Relaxed structures: LiLa2AuO2Te2

In LiLa2AuO2Te2, one O atom in 8 (site 2 of 2) was replaced by N, F or S. All runs used one cell of 32 atoms, in which the atoms and the lattice relaxed.

LiLa2AuO2Te2 (P-4m2), relaxed in N12 (VASP):
{"group": "P-4m2", "cell": {"a": 4.195, "c": 9.577}, "sites": [["Au", "1b", 0.5, 0.5, 0], ["La", "2g", 0, 0.5, 0.3807], ["Li", "1a", 0, 0, 0], ["O", "1c", 0.5, 0.5, 0.5], ["O", "1d", 0, 0, 0.5], ["Te", "2g", 0, 0.5, 0.8088]]}

LiLa2AuO2Te2 (P-4m2), relaxed in r2SCAN+D3(BJ) (our DFT code):
{"group": "P-4m2", "cell": {"a": 4.22, "c": 9.583}, "sites": [["Au", "1b", 0.5, 0.5, 0], ["La", "2g", 0, 0.5, 0.3792], ["Li", "1a", 0, 0, 0], ["O", "1c", 0.5, 0.5, 0.5], ["O", "1d", 0, 0, 0.5], ["Te", "2g", 0, 0.5, 0.8104]]}

N substituting for O (site 2 of 2) in LiLa2AuO2Te2 (P-4m2), 1 in 8, relaxed in r2SCAN (our DFT code):
{"group": "I-4m2", "cell": {"a": 8.477, "c": 19.627}, "sites": [["Au", "8h", 0.2497, 0.2503, 0.75], ["La", "8i", 0, 0.244, 0.9422], ["La", "8i", 0, 0.2509, 0.4419], ["Li", "2c", 0, 0.5, 0.25], ["Li", "2d", 0, 0.5, 0.75], ["Li", "4e", 0, 0, 0.2501], ["N", "2a", 0, 0, 0], ["O", "2b", 0, 0, 0.5], ["O", "4f", 0, 0.5, 0.002], ["O", "8g", 0.247, 0.247, 0.5], ["Te", "8i", 0, 0.25, 0.6575], ["Te", "8i", 0, 0.2506, 0.1577]]}

N substituting for O (site 2 of 2) in LiLa2AuO2Te2 (P-4m2), 1 in 8, relaxed in PBEsol (our DFT code):
{"group": "I-4m2", "cell": {"a": 8.387, "c": 19.214}, "sites": [["Au", "8h", 0.25, 0.25, 0.75], ["La", "8i", 0, 0.2446, 0.9412], ["La", "8i", 0, 0.2507, 0.4408], ["Li", "2c", 0, 0.5, 0.25], ["Li", "2d", 0, 0.5, 0.75], ["Li", "4e", 0, 0, 0.2501], ["N", "2a", 0, 0, 0], ["O", "2b", 0, 0, 0.5], ["O", "4f", 0, 0.5, 0.0019], ["O", "8g", 0.2472, 0.2472, 0.5], ["Te", "8i", 0, 0.2502, 0.6562], ["Te", "8i", 0, 0.2505, 0.1562]]}

N substituting for O (site 2 of 2) in LiLa2AuO2Te2 (P-4m2), 1 in 8, relaxed in N12 (VASP):
{"group": "I-4m2", "cell": {"a": 8.386, "c": 19.42}, "sites": [["Au", "8h", 0.2499, 0.2501, 0.25], ["La", "8i", 0, 0.2442, 0.9421], ["La", "8i", 0, 0.2509, 0.4419], ["Li", "2c", 0, 0.5, 0.25], ["Li", "2d", 0, 0.5, 0.75], ["Li", "4e", 0, 0, 0.2502], ["N", "2a", 0, 0, 0], ["O", "2b", 0, 0, 0.5], ["O", "4f", 0, 0.5, 0.002], ["O", "8g", 0.2472, 0.2472, 0.5], ["Te", "8i", 0, 0.2502, 0.6565], ["Te", "8i", 0, 0.2504, 0.1564]]}

N substituting for O (site 2 of 2) in LiLa2AuO2Te2 (P-4m2), 1 in 8, relaxed in r2SCAN+D3(BJ) (our DFT code):
{"group": "I-4m2", "cell": {"a": 8.438, "c": 19.392}, "sites": [["Au", "8h", 0.2498, 0.2502, 0.75], ["La", "8i", 0, 0.2442, 0.9414], ["La", "8i", 0, 0.2508, 0.441], ["Li", "2c", 0, 0.5, 0.25], ["Li", "2d", 0, 0.5, 0.75], ["Li", "4e", 0, 0, 0.2503], ["N", "2a", 0, 0, 0], ["O", "2b", 0, 0, 0.5], ["O", "4f", 0, 0.5, 0.002], ["O", "8g", 0.247, 0.247, 0.5], ["Te", "8i", 0, 0.2504, 0.657], ["Te", "8i", 0, 0.2506, 0.1573]]}

N substituting for O (site 2 of 2) in LiLa2AuO2Te2 (P-4m2), 1 in 8, relaxed in HSE06 (our DFT code):
{"group": "I-4m2", "cell": {"a": 8.446, "c": 19.701}, "sites": [["Au", "8h", 0.2497, 0.2503, 0.75], ["La", "8i", 0, 0.2437, 0.9427], ["La", "8i", 0, 0.251, 0.4425], ["Li", "2c", 0, 0.5, 0.25], ["Li", "2d", 0, 0.5, 0.75], ["Li", "4e", 0, 0, 0.2499], ["N", "2a", 0, 0, 0], ["O", "2b", 0, 0, 0.5], ["O", "4f", 0, 0.5, 0.002], ["O", "8g", 0.247, 0.247, 0.5], ["Te", "8i", 0, 0.2497, 0.6579], ["Te", "8i", 0, 0.2506, 0.1579]]}

F substituting for O (site 2 of 2) in LiLa2AuO2Te2 (P-4m2), 1 in 8, relaxed in r2SCAN (our DFT code):
{"group": "I-4m2", "cell": {"a": 8.438, "c": 19.62}, "sites": [["Au", "8h", 0.2481, 0.2519, 0.25], ["F", "2a", 0, 0, 0], ["La", "8i", 0, 0.25, 0.4407], ["La", "8i", 0, 0.2606, 0.9365], ["Li", "2c", 0, 0.5, 0.25], ["Li", "2d", 0, 0.5, 0.75], ["Li", "4e", 0, 0, 0.249], ["O", "2b", 0, 0, 0.5], ["O", "4f", 0, 0.5, 0.5023], ["O", "8g", 0.2458, 0.2458, 0], ["Te", "8i", 0, 0.2484, 0.654], ["Te", "8i", 0, 0.2492, 0.1529]]}

F substituting for O (site 2 of 2) in LiLa2AuO2Te2 (P-4m2), 1 in 8, relaxed in PBEsol (our DFT code):
{"group": "I-4m2", "cell": {"a": 8.353, "c": 19.222}, "sites": [["Au", "8h", 0.2491, 0.2509, 0.25], ["F", "2a", 0, 0, 0], ["La", "8i", 0, 0.2504, 0.4401], ["La", "8i", 0, 0.2601, 0.9354], ["Li", "2c", 0, 0.5, 0.25], ["Li", "2d", 0, 0.5, 0.75], ["Li", "4e", 0, 0, 0.249], ["O", "2b", 0, 0, 0.5], ["O", "4f", 0, 0.5, 0.5023], ["O", "8g", 0.2456, 0.2456, 0], ["Te", "8i", 0, 0.2479, 0.6532], ["Te", "8i", 0, 0.2495, 0.1525]]}

F substituting for O (site 2 of 2) in LiLa2AuO2Te2 (P-4m2), 1 in 8, relaxed in N12 (VASP):
{"group": "I-4m2", "cell": {"a": 8.381, "c": 19.213}, "sites": [["Au", "8h", 0.2498, 0.2502, 0.25], ["F", "2a", 0, 0, 0], ["La", "8i", 0, 0.2503, 0.4409], ["La", "8i", 0, 0.2604, 0.9357], ["Li", "2c", 0, 0.5, 0.25], ["Li", "2d", 0, 0.5, 0.75], ["Li", "4e", 0, 0, 0.2487], ["O", "2b", 0, 0, 0.5], ["O", "4f", 0, 0.5, 0.5024], ["O", "8g", 0.2458, 0.2458, 0], ["Te", "8i", 0, 0.2478, 0.6534], ["Te", "8i", 0, 0.2498, 0.1532]]}

F substituting for O (site 2 of 2) in LiLa2AuO2Te2 (P-4m2), 1 in 8, relaxed in r2SCAN+D3(BJ) (our DFT code):
{"group": "I-4m2", "cell": {"a": 8.399, "c": 19.416}, "sites": [["Au", "8h", 0.2481, 0.2519, 0.25], ["F", "2a", 0, 0, 0], ["La", "8i", 0, 0.2502, 0.44], ["La", "8i", 0, 0.2603, 0.9357], ["Li", "2c", 0, 0.5, 0.25], ["Li", "2d", 0, 0.5, 0.75], ["Li", "4e", 0, 0, 0.2491], ["O", "2b", 0, 0, 0.5], ["O", "4f", 0, 0.5, 0.5023], ["O", "8g", 0.2456, 0.2456, 0], ["Te", "8i", 0, 0.2482, 0.6539], ["Te", "8i", 0, 0.2491, 0.1528]]}

S substituting for O (site 2 of 2) in LiLa2AuO2Te2 (P-4m2), 1 in 8, relaxed in r2SCAN (our DFT code):
{"group": "I-4m2", "cell": {"a": 8.609, "c": 19.389}, "sites": [["Au", "8h", 0.2435, 0.2565, 0.25], ["La", "8i", 0, 0.2465, 0.4412], ["La", "8i", 0, 0.2726, 0.934], ["Li", "2c", 0, 0.5, 0.25], ["Li", "2d", 0, 0.5, 0.75], ["Li", "4e", 0, 0, 0.2464], ["O", "2b", 0, 0, 0.5], ["O", "4f", 0, 0.5, 0.5019], ["O", "8g", 0.243, 0.243, 0.5], ["S", "2a", 0, 0, 0], ["Te", "8i", 0, 0.2466, 0.6584], ["Te", "8i", 0, 0.2504, 0.1555]]}

S substituting for O (site 2 of 2) in LiLa2AuO2Te2 (P-4m2), 1 in 8, relaxed in PBEsol (our DFT code):
{"group": "I-4m2", "cell": {"a": 8.516, "c": 18.958}, "sites": [["Au", "8h", 0.2451, 0.2549, 0.25], ["La", "8i", 0, 0.2472, 0.4403], ["La", "8i", 0, 0.2719, 0.9327], ["Li", "2c", 0, 0.5, 0.25], ["Li", "2d", 0, 0.5, 0.75], ["Li", "4e", 0, 0, 0.2459], ["O", "2b", 0, 0, 0.5], ["O", "4f", 0, 0.5, 0.5017], ["O", "8g", 0.244, 0.244, 0.5], ["S", "2a", 0, 0, 0], ["Te", "8i", 0, 0.2452, 0.6575], ["Te", "8i", 0, 0.2505, 0.154]]}

S substituting for O (site 2 of 2) in LiLa2AuO2Te2 (P-4m2), 1 in 8, relaxed in N12 (VASP):
{"group": "I-4m2", "cell": {"a": 8.517, "c": 19.136}, "sites": [["Au", "8h", 0.244, 0.256, 0.25], ["La", "8i", 0, 0.247, 0.4413], ["La", "8i", 0, 0.272, 0.9338], ["Li", "2c", 0, 0.5, 0.25], ["Li", "2d", 0, 0.5, 0.75], ["Li", "4e", 0, 0, 0.2461], ["O", "2b", 0, 0, 0.5], ["O", "4f", 0, 0.5, 0.5022], ["O", "8g", 0.2432, 0.2432, 0.5], ["S", "2a", 0, 0, 0], ["Te", "8i", 0, 0.2459, 0.6574], ["Te", "8i", 0, 0.2503, 0.1541]]}

S substituting for O (site 2 of 2) in LiLa2AuO2Te2 (P-4m2), 1 in 8, relaxed in r2SCAN+D3(BJ) (our DFT code):
{"group": "I-4m2", "cell": {"a": 8.567, "c": 19.158}, "sites": [["Au", "8h", 0.2439, 0.2561, 0.25], ["La", "8i", 0, 0.2469, 0.4405], ["La", "8i", 0, 0.2722, 0.9331], ["Li", "2c", 0, 0.5, 0.25], ["Li", "2d", 0, 0.5, 0.75], ["Li", "4e", 0, 0, 0.2461], ["O", "2b", 0, 0, 0.5], ["O", "4f", 0, 0.5, 0.5019], ["O", "8g", 0.2435, 0.2435, 0.5], ["S", "2a", 0, 0, 0], ["Te", "8i", 0, 0.2459, 0.6583], ["Te", "8i", 0, 0.2505, 0.1549]]}

S substituting for O (site 2 of 2) in LiLa2AuO2Te2 (P-4m2), 1 in 8, relaxed in HSE06 (our DFT code):
{"group": "I-4m2", "cell": {"a": 8.582, "c": 19.413}, "sites": [["Au", "8h", 0.2443, 0.2557, 0.25], ["La", "8i", 0, 0.2465, 0.4417], ["La", "8i", 0, 0.2728, 0.9344], ["Li", "2c", 0, 0.5, 0.25], ["Li", "2d", 0, 0.5, 0.75], ["Li", "4e", 0, 0, 0.2462], ["O", "2b", 0, 0, 0.5], ["O", "4f", 0, 0.5, 0.5019], ["O", "8g", 0.2428, 0.2428, 0.5], ["S", "2a", 0, 0, 0], ["Te", "8i", 0, 0.2466, 0.6584], ["Te", "8i", 0, 0.2503, 0.1556]]}
